Orthorhombic La2MnSn4 from first principles

The starting structure is that of Ce2Sn5 (P2/m), with the Sn on one of its sites replaced by Mn, and Ce replaced by La.

VASP relaxed the atoms and the lattice in PBE, with PBE PAW potentials (Mn_pv, Sn_d, La), a 520 eV cutoff, Gaussian smearing of 0.1 eV and 5×6×5 k-points along the computed cell's own vectors. The spins are collinear and spin–orbit coupling is left out, so no moment has an orbital part. An atom's moment is the part within a sphere round it, so the atoms' moments needn't add up to the cell's. In a test, such moments on V to Ni lay typically 0.2 to 0.4 μB from measured ordered moments. In a test, a search of spin orders like the one below ended with antiparallel spins for three in four known antiferromagnets, and with parallel ones for seven in eight ferromagnets.

Computing times, on virtual CPUs of a shared Intel Xeon server
Method | k-points | Work | Runs | Total CPU time
PBE (VASP) | 5×6×5 | 1 cell of 14 atoms, relaxed | 9 | 32 h
A total includes any relaxation, mostly from another method's geometry, and further runs for band edges, spin states, other properties or references, whose cells and meshes can differ.

The PBE formation energy is against the pure elements, each relaxed by the same method, and has no fitted corrections. In a test on known compounds, such values lay typically 0.05 eV per atom from measured enthalpies, and over 0.18 in one case of ten. It doesn't show whether the crystal is stable against other compounds.

Net spin moment of the 14-atom cell: PBE gives 7.74 μB
Formation energy: PBE gives −0.332 eV/atom
Volume: PBE gives 26.87 Å³ per atom

In PBE the state given has parallel spins, and no gap or one of under 0.1 eV. Its spins started with sizes of 4 μB on Mn. The crystal was first relaxed from a start with parallel spins, and two other patterns of signs were then tried at that geometry. The first state is the one given. The nearest other had antiparallel spins that cancel, and lay 1 meV per atom of Mn above it. So small a difference leaves the true order open. The relaxation kept the symmetry of the atoms and their starting spins. Any distortions of under 0.02 Å were then averaged out. The crystal started in the space group P2/m and ended in Cmmm.

The crystal is orthorhombic, Cmmm (No. 65), with a = 4.850 Å, b = 33.085 Å, c = 4.688 Å. These and the sites are of the conventional cell, and the computed one has 14 atoms.

Element | Site | Position | Spin moment in PBE (μB)
Mn | 4j | 0, 0.2089, 1/2 | 3.88
Sn | 2a | 0, 0, 0 | −0.01
Sn | 2c | 0, 1/2, 1/2 | −0.02
Sn | 4i | 0, 0.1490, 0 | 0.00
Sn | 4j | 0, 0.3524, 1/2 | −0.01
Sn | 4j | 0, 0.0721, 1/2 | 0.00
La | 4i | 0, 0.4266, 0 | 0.01
La | 4i | 0, 0.2853, 0 | −0.13